TiNb2N3 (Immm)

TiNb2N3 was derived from TiNb2N3 (C2/m; itself made from NbN by substitution) by rearranging the Ti and Nb atoms into a pattern of space group Immm.

How was it computed?
The geometry is from PBE (420 eV cutoff) under symmetry constraints. Values from the machine-learned potential MACE-MPA-0 and r2SCAN follow a separate relaxation.

Computing times, on virtual CPUs of a shared Intel Xeon (Granite Rapids) server
Method | k-points | One run
PBE | 12×12×12 | 1.9 min on 1 CPU
r2SCAN | 12×12×12 | 1.8 min on 1 CPU
MACE-MPA-0 | n/a | under 1 s on 1 CPU
One run is the wall time to compute the 6-atom cell from scratch, at fixed geometry with those k-points, plus any analysis of its bands, orbitals and charges, which differs between methods.

A machine-learned potential finds that this structure, once disturbed, distorts and gains at least 9 meV per atom. The density of states is a broadened average over interpolated bands, and can be 20% or more from the value at the Fermi level itself. PBE: This metal's shear constants change too much with the k-mesh or smearing to give. The k-mesh alone can make changes of about 3% in the density of states, so its trend here is hardly resolved.

What does the calculation predict?
Property | Method and value
Formation energy (eV/atom) | PBE gives −1.228, MACE-MPA-0 gives −1.237, r2SCAN gives −1.410
Volume per atom (Å³) | PBE gives 10.41, MACE-MPA-0 gives 10.48, r2SCAN gives 10.32
Bulk modulus (GPa) | PBE gives 298, MACE-MPA-0 gives 287
Density of states at E_F (states/eV per atom) | PBE gives 0.45, r2SCAN gives 0.42

It has no band gap in PBE, and the states at the Fermi level are mainly Nb d and Ti d.

What is known of its stability?
At 0 K, MACE-MPA-0 finds it unstable, with imaginary vibration in a supercell of 48 atoms (down to 26i cm⁻¹).

Where are the atoms?
{"space_group": "Immm (No. 71)", "abc_angstrom": [3.067, 4.363, 9.334], "angles": [90, 90, 90], "sites": [["N", "4i", 0, 0, 0.1557], ["N", "2c", 0, 0, 0.5], ["Ti", "2b", 0.5, 0, 0], ["Nb", "4j", 0, 0.5, 0.173]]}